Relaxed structures: Cd5ZnS4Te2

One point defect at a time was put into Cd5ZnS4Te2: S vacancy (site 1 of 4); Cd vacancy (site 4 of 5). The perfect cell has 36 atoms. Its lattice was held, and the atoms relaxed.

Cd5ZnS4Te2 (P3m1), relaxed in r2SCAN+D3(BJ)-ATM+SOC:
{"group": "P3m1", "cell": {"a": 4.232, "c": 20.933}, "sites": [["Cd", "1a", 0, 0, 0.168], ["Cd", "1a", 0, 0, 0.8178], ["Cd", "1c", "2/3", "1/3", 0.3631], ["Cd", "1c", "2/3", "1/3", 0.6595], ["Cd", "1c", "2/3", "1/3", 0.975], ["S", "1a", 0, 0, 0.3993], ["S", "1a", 0, 0, 0.6967], ["S", "1c", "2/3", "1/3", 0.538], ["S", "1c", "2/3", "1/3", 0.8549], ["Te", "1a", 0, 0, 0.0351], ["Te", "1c", "2/3", "1/3", 0.2282], ["Zn", "1a", 0, 0, 0.5103]]}

A neutral S vacancy (site 1 of 4) in Cd5ZnS4Te2 (P3m1), 36-atom cell, relaxed in r2SCAN:
{"group": "P31m", "cell": {"a": 7.37, "c": 20.996}, "sites": [["Cd", "1a", 0, 0, 0.2184], ["Cd", "1a", 0, 0, 0.8255], ["Cd", "2b", "1/3", "2/3", 0.1794], ["Cd", "2b", "1/3", "2/3", 0.838], ["Cd", "3c", 0, 0.311, 0.3312], ["Cd", "3c", 0, 0.3189, 0.0305], ["Cd", "3c", 0, 0.3361, 0.6359], ["S", "1a", 0, 0, 0.5992], ["S", "2b", "1/3", "2/3", 0.3022], ["S", "2b", "1/3", "2/3", 0.5947], ["S", "3c", 0, 0.3169, 0.1519], ["S", "3c", 0, 0.3258, 0.454], ["Te", "1a", 0, 0, 0.9608], ["Te", "2b", "1/3", "2/3", 0.9727], ["Te", "3c", 0, 0.3421, 0.7721], ["Zn", "1a", 0, 0, 0.4879], ["Zn", "2b", "1/3", "2/3", 0.483]]}

A neutral S vacancy (site 1 of 4) in Cd5ZnS4Te2 (P3m1), 36-atom cell, relaxed in PBEsol:
{"group": "P31m", "cell": {"a": 7.293, "c": 20.833}, "sites": [["Cd", "1a", 0, 0, 0.2184], ["Cd", "1a", 0, 0, 0.8244], ["Cd", "2b", "1/3", "2/3", 0.1797], ["Cd", "2b", "1/3", "2/3", 0.8391], ["Cd", "3c", 0, 0.3083, 0.3307], ["Cd", "3c", 0, 0.3169, 0.0309], ["Cd", "3c", 0, 0.3366, 0.6361], ["S", "1a", 0, 0, 0.5996], ["S", "2b", "1/3", "2/3", 0.3021], ["S", "2b", "1/3", "2/3", 0.5946], ["S", "3c", 0, 0.316, 0.1521], ["S", "3c", 0, 0.3257, 0.4536], ["Te", "1a", 0, 0, 0.9597], ["Te", "2b", "1/3", "2/3", 0.9734], ["Te", "3c", 0, 0.3441, 0.7722], ["Zn", "1a", 0, 0, 0.4876], ["Zn", "2b", "1/3", "2/3", 0.4822]]}

A neutral S vacancy (site 1 of 4) in Cd5ZnS4Te2 (P3m1), 36-atom cell, relaxed in r2SCAN+D3(BJ)-ATM+SOC:
{"group": "P31m", "cell": {"a": 7.329, "c": 20.933}, "sites": [["Cd", "1a", 0, 0, 0.2191], ["Cd", "1a", 0, 0, 0.8242], ["Cd", "2b", "1/3", "2/3", 0.1799], ["Cd", "2b", "1/3", "2/3", 0.839], ["Cd", "3c", 0, 0.3066, 0.3308], ["Cd", "3c", 0, 0.3166, 0.0311], ["Cd", "3c", 0, 0.3367, 0.6357], ["S", "1a", 0, 0, 0.5993], ["S", "2b", "1/3", "2/3", 0.3026], ["S", "2b", "1/3", "2/3", 0.5941], ["S", "3c", 0, 0.3154, 0.1524], ["S", "3c", 0, 0.3255, 0.4536], ["Te", "1a", 0, 0, 0.9596], ["Te", "2b", "1/3", "2/3", 0.9734], ["Te", "3c", 0, 0.3439, 0.7719], ["Zn", "1a", 0, 0, 0.4878], ["Zn", "2b", "1/3", "2/3", 0.4822]]}

A neutral Cd vacancy (site 4 of 5) in Cd5ZnS4Te2 (P3m1), 36-atom cell, relaxed in r2SCAN:
{"group": "P31m", "cell": {"a": 7.37, "c": 20.996}, "sites": [["Cd", "1a", 0, 0, 0.1822], ["Cd", "2b", "1/3", "2/3", 0.18], ["Cd", "2b", "1/3", "2/3", 0.8248], ["Cd", "3c", 0, 0.3148, 0.0212], ["Cd", "3c", 0, 0.3318, 0.6429], ["Cd", "3c", 0, 0.3347, 0.3413], ["S", "1a", 0, 0, 0.3036], ["S", "1a", 0, 0, 0.6021], ["S", "2b", "1/3", "2/3", 0.3018], ["S", "2b", "1/3", "2/3", 0.605], ["S", "3c", 0, 0.3319, 0.1421], ["S", "3c", 0, 0.3347, 0.4632], ["Te", "1a", 0, 0, 0.9495], ["Te", "2b", "1/3", "2/3", 0.9619], ["Te", "3c", 0, 0.2853, 0.7782], ["Zn", "1a", 0, 0, 0.4917], ["Zn", "2b", "1/3", "2/3", 0.4934]]}

A neutral Cd vacancy (site 4 of 5) in Cd5ZnS4Te2 (P3m1), 36-atom cell, relaxed in PBEsol:
{"group": "P31m", "cell": {"a": 7.293, "c": 20.833}, "sites": [["Cd", "1a", 0, 0, 0.1823], ["Cd", "2b", "1/3", "2/3", 0.1792], ["Cd", "2b", "1/3", "2/3", 0.8242], ["Cd", "3c", 0, 0.3125, 0.0204], ["Cd", "3c", 0, 0.3311, 0.6446], ["Cd", "3c", 0, 0.3353, 0.3414], ["S", "1a", 0, 0, 0.3037], ["S", "1a", 0, 0, 0.6027], ["S", "2b", "1/3", "2/3", 0.3012], ["S", "2b", "1/3", "2/3", 0.6062], ["S", "3c", 0, 0.3311, 0.1411], ["S", "3c", 0, 0.3349, 0.4634], ["Te", "1a", 0, 0, 0.946], ["Te", "2b", "1/3", "2/3", 0.9611], ["Te", "3c", 0, 0.2791, 0.7796], ["Zn", "1a", 0, 0, 0.4917], ["Zn", "2b", "1/3", "2/3", 0.494]]}

A neutral Cd vacancy (site 4 of 5) in Cd5ZnS4Te2 (P3m1), 36-atom cell, relaxed in r2SCAN+D3(BJ)-ATM+SOC:
{"group": "P31m", "cell": {"a": 7.329, "c": 20.933}, "sites": [["Cd", "1a", 0, 0, 0.1826], ["Cd", "2b", "1/3", "2/3", 0.1797], ["Cd", "2b", "1/3", "2/3", 0.8247], ["Cd", "3c", 0, 0.3131, 0.0211], ["Cd", "3c", 0, 0.332, 0.6434], ["Cd", "3c", 0, 0.3351, 0.3414], ["S", "1a", 0, 0, 0.3039], ["S", "1a", 0, 0, 0.6023], ["S", "2b", "1/3", "2/3", 0.3016], ["S", "2b", "1/3", "2/3", 0.6051], ["S", "3c", 0, 0.3314, 0.1418], ["S", "3c", 0, 0.3348, 0.4634], ["Te", "1a", 0, 0, 0.9477], ["Te", "2b", "1/3", "2/3", 0.962], ["Te", "3c", 0, 0.2846, 0.7784], ["Zn", "1a", 0, 0, 0.4917], ["Zn", "2b", "1/3", "2/3", 0.4935]]}
